Crystal record: KGaSe2 (I-42d)

This crystal was modelled from NaGaSe2 (Cc; itself made from AgGaS2 by substitution) by replacing Na by K.

PBEsol: plane-wave DFT (VASP), gave the structure
HSEsol: hybrid DFT (VASP), at the PBEsol geometry
PET-OMat-S: machine-learned potential, relaxed for itself
r2SCAN: meta-GGA DFT (GPAW), at the PBEsol geometry

Computing times, on virtual CPUs of a shared server
Method | k-points | One run
PBEsol (VASP) | 6×6×6 | not given
r2SCAN (GPAW) | 6×6×6 | 21 min on 2 CPUs
HSEsol (VASP) | 3×3×3 | not given
PET-OMat-S | n/a | under 1 s on 1 CPU
One run is the wall time to compute the 8-atom cell from scratch, at fixed geometry with those k-points, plus any analysis of its bands, orbitals and charges, which differs between methods.

Property | Method and value
Band gap (eV) | PBEsol gives 1.73, HSEsol gives 2.65, r2SCAN gives 2.34
Formation energy (eV/atom) | PBEsol gives −0.898, PET-OMat-S gives −0.925
Volume per atom (Å³) | PBEsol gives 28.36, PET-OMat-S gives 30.38
Mean static permittivity | PBEsol gives 11.1
Harmonic-mean electron mass (m_e) | PBEsol gives 0.261, r2SCAN gives 0.314
Harmonic-mean hole mass (m_e) | PBEsol gives 0.52, r2SCAN gives 0.59
Mean electronic permittivity | PBEsol gives 5.55

In PBEsol the gap is direct; the valence edge is mainly Se p.

At 0 K, PBEsol finds almost no stiffness against one strain.

The crystal is tetragonal (I-42d). Its primitive cell in JSON:
{"lattice_angstrom": [[5.1322, -5.1322, -0.0035], [5.1322, 5.1322, -0.0035], [-5.1292, 0.0, 4.31]], "species": ["K", "K", "Ga", "Ga", "Se", "Se", "Se", "Se"], "fractional": [[0.8805, 0.1305, 0.9938], [0.1305, 0.8805, 0.4938], [0.3805, 0.6305, 0.9938], [0.6305, 0.3805, 0.4938], [0.5055, 0.6672, 0.7438], [0.3438, 0.0055, 0.2438], [0.6672, 0.5055, 0.2438], [0.0055, 0.3438, 0.7438]]}

K has 4 Se at 3.24 Å; Ga has 4 Se at 2.41 Å.